Relaxed structures: YNbO4

One point defect at a time was put into YNbO4: O vacancy (site 1 of 4); Nb vacancy. The perfect cell has 24 atoms. Its lattice was held, and the atoms relaxed.

A neutral O vacancy (site 1 of 4) in YNbO4 (P21), 24-atom cell, relaxed in PBEsol (GPAW):
23
Lattice="4.3434 0 5.3281 -5.1541 5.1674 -0.0618 -5.1541 -5.1674 -0.0618" pbc="T T T"
Nb -6.664 -2.268 0.11
Nb -6.625 2.895 0.134
O -4.974 1.575 0.239
O -5.005 -3.587 0.287
O -8.212 -1.14 0.985
O -3.054 -1.184 1.113
O -7.764 1.33 1.173
O -2.52 1.322 1.238
O -6.111 -1.942 1.982
O -0.903 -1.928 2.036
Y -4.136 -2.671 2.379
Y -4.083 2.476 2.396
Y -7.013 -0.092 2.775
Y -1.832 -0.114 2.864
O -5.012 0.633 3.145
O -3.36 -1.254 3.969
O -3.061 -3.75 4.108
O 1.765 -1.266 4.071
O -2.909 1.434 4.158
O -0.949 -0.994 4.825
O -0.978 4.169 4.886
Nb -4.487 0.318 5.016
Nb 0.679 0.265 5.171

A neutral Nb vacancy in YNbO4 (P21), 24-atom cell, spin-polarized, relaxed in PBEsol (GPAW):
23
Lattice="4.3434 0 5.3281 -5.1541 5.1674 -0.0618 -5.1541 -5.1674 -0.0618" pbc="T T T"
Nb -6.668 -2.37 0.034
O -4.995 -3.62 0.284
O -4.9 1.314 0.252
O -8.145 -1.261 0.952
O -3.058 -1.011 1.128
O -7.728 1.159 1.182
O -2.529 1.452 1.194
O -5.918 -1.89 1.812
Y -4.382 2.526 2.115
Y -3.977 -2.701 2.272
Y -6.956 -0.242 2.744
Y -1.932 0.06 2.774
O 0.186 0.539 3.065
O -4.947 0.616 3.073
O -1.029 -1.963 3.572
O 1.499 -1.12 3.708
O -3.219 1.468 3.907
O -3.4 -1.241 3.977
O -2.891 -3.796 4.089
O -0.919 -1.037 4.686
Nb -4.37 0.284 5.07
Nb 0.849 0.255 5.091
O -0.966 4.524 5.16
